Relaxed structures: Zr3TiSeTe7

One point defect at a time was put into Zr3TiSeTe7: Zr vacancy (site 3 of 3); Ti-on-Te antisite (site 2 of 7). The perfect cell has 36 atoms. Its lattice was held, and the atoms relaxed.

A neutral Zr vacancy (site 3 of 3) in Zr3TiSeTe7 (P3m1), 36-atom cell, relaxed in r2SCAN+D3(BJ):
{"group": "P31m", "cell": {"a": 6.769, "c": 26.369}, "sites": [["Se", "3c", 0, 0.3323, 0.2973], ["Te", "3c", 0, 0.3158, 0.5693], ["Te", "3c", 0, 0.3327, 0.8205], ["Te", "3c", 0, 0.3334, 0.0714], ["Te", "3c", 0, 0.5274, 0.4251], ["Te", "3c", 0, 0.6651, 0.6844], ["Te", "3c", 0, 0.6666, 0.1854], ["Te", "3c", 0, 0.6667, 0.9352], ["Ti", "1a", 0, 0, 0.2506], ["Ti", "2b", "1/3", "2/3", 0.2499], ["Zr", "1a", 0, 0, 0.0033], ["Zr", "1a", 0, 0, 0.7519], ["Zr", "2b", "1/3", "2/3", 0.0033], ["Zr", "2b", "1/3", "2/3", 0.5126], ["Zr", "2b", "1/3", "2/3", 0.7524]]}

A neutral Zr vacancy (site 3 of 3) in Zr3TiSeTe7 (P3m1), 36-atom cell, relaxed in rVV10:
{"group": "P31m", "cell": {"a": 6.827, "c": 26.466}, "sites": [["Se", "3c", 0, 0.3337, 0.3025], ["Te", "3c", 0, 0.3138, 0.5659], ["Te", "3c", 0, 0.3326, 0.8198], ["Te", "3c", 0, 0.3334, 0.0734], ["Te", "3c", 0, 0.5755, 0.4228], ["Te", "3c", 0, 0.6647, 0.6814], ["Te", "3c", 0, 0.6667, 0.935], ["Te", "3c", 0, 0.6675, 0.1883], ["Ti", "1a", 0, 0, 0.2553], ["Ti", "2b", "1/3", "2/3", 0.254], ["Zr", "1a", 0, 0, 0.0042], ["Zr", "1a", 0, 0, 0.7499], ["Zr", "2b", "1/3", "2/3", 0.0042], ["Zr", "2b", "1/3", "2/3", 0.5066], ["Zr", "2b", "1/3", "2/3", 0.7506]]}

A neutral Ti-on-Te antisite (site 2 of 7) in Zr3TiSeTe7 (P3m1), 36-atom cell, relaxed in r2SCAN+D3(BJ):
{"group": "P31m", "cell": {"a": 6.769, "c": 26.369}, "sites": [["Se", "3c", 0, 0.6666, 0.3071], ["Te", "1a", 0, 0, 0.1936], ["Te", "1a", 0, 0, 0.4274], ["Te", "1a", 0, 0, 0.6871], ["Te", "2b", "1/3", "2/3", 0.1937], ["Te", "2b", "1/3", "2/3", 0.4274], ["Te", "2b", "1/3", "2/3", 0.687], ["Te", "2b", "1/3", "2/3", 0.9338], ["Te", "3c", 0, 0.6599, 0.8249], ["Te", "3c", 0, 0.6638, 0.0697], ["Te", "3c", 0, 0.6663, 0.5644], ["Ti", "1a", 0, 0, 0.8744], ["Ti", "3c", 0, 0.3331, 0.2589], ["Zr", "3c", 0, 0.3333, 0.4957], ["Zr", "3c", 0, 0.3335, 0.7547], ["Zr", "3c", 0, 0.3337, 0.0026]]}

A neutral Ti-on-Te antisite (site 2 of 7) in Zr3TiSeTe7 (P3m1), 36-atom cell, relaxed in rVV10:
{"group": "P31m", "cell": {"a": 6.827, "c": 26.466}, "sites": [["Se", "3c", 0, 0.6665, 0.3084], ["Te", "1a", 0, 0, 0.1928], ["Te", "1a", 0, 0, 0.4259], ["Te", "1a", 0, 0, 0.6852], ["Te", "2b", "1/3", "2/3", 0.1929], ["Te", "2b", "1/3", "2/3", 0.4259], ["Te", "2b", "1/3", "2/3", 0.6849], ["Te", "2b", "1/3", "2/3", 0.9338], ["Te", "3c", 0, 0.661, 0.8252], ["Te", "3c", 0, 0.6627, 0.0715], ["Te", "3c", 0, 0.6663, 0.5648], ["Ti", "1a", 0, 0, 0.877], ["Ti", "3c", 0, 0.3329, 0.2594], ["Zr", "3c", 0, 0.3316, 0.0033], ["Zr", "3c", 0, 0.3332, 0.4952], ["Zr", "3c", 0, 0.334, 0.7537]]}
